NaLiTaO2 (Cm)

NaLiTaO2 was modelled from NaLiVO2 (P3m1; itself made from Li2VO2 by substitution) by replacing V by Ta.

How was it computed?
PBE: plane-wave DFT (VASP), gave the structure
PET-OMat-S: machine-learned potential, relaxed for itself

Computing times, on virtual CPUs of a shared server
Method | k-points | One run
PBE (VASP) | 11×6×4 | 3.5 min on 1 CPU
rSCAN (VASP) | 11×6×4 | 3.1 min on 4 CPUs
PET-OMat-S | n/a | under 1 s on 1 CPU
One run is the wall time to compute the 10-atom cell from scratch, at fixed geometry with those k-points, plus any analysis of its bands, orbitals and charges, which differs between methods.

To within 0.02 Å, the relaxed crystal has the higher symmetry P3m1. A machine-learned potential finds that this structure, once disturbed, distorts and gains at least 31 meV per atom. In a test of crystals so near a higher symmetry, about one in twenty had stopped over 1 meV per atom short of its minimum. The density of states is a broadened average over interpolated bands, and can be 20% or more from the value at the Fermi level itself.

Where are the atoms?
The crystal is monoclinic (Cm). Its 10-atom cell in extended XYZ format, in Å:
10
Lattice="2.9242 0 0 0 -0.0232 5.0525 0 -8.6947 -0.0223" pbc="T T T"
Li 1.462 -6.929 0.821
Li 0 -6.94 3.348
O 0 -5.919 1.667
O 1.462 -3.04 0.835
O 1.462 -5.93 4.194
O 0 -3.052 3.361
Na 0 -1.437 1.685
Na 1.462 -1.449 4.211
Ta 0 -4.458 5.041
Ta 1.462 -4.447 2.515

What is known of its stability?
At 0 K, PET-OMat-S finds it unstable, with imaginary vibration at the zone centre (down to 158i cm⁻¹).

What does the calculation predict?
Method | Formation energy (eV/atom) | Volume per atom (Å³) | Bulk modulus (GPa) | Density of states within 0.4 eV of E_F (states/eV per atom)
PBE | −1.617 | 12.85 | n/a | 0.28
PET-OMat-S | n/a | 12.77 | 80 | n/a

It has no band gap in PBE.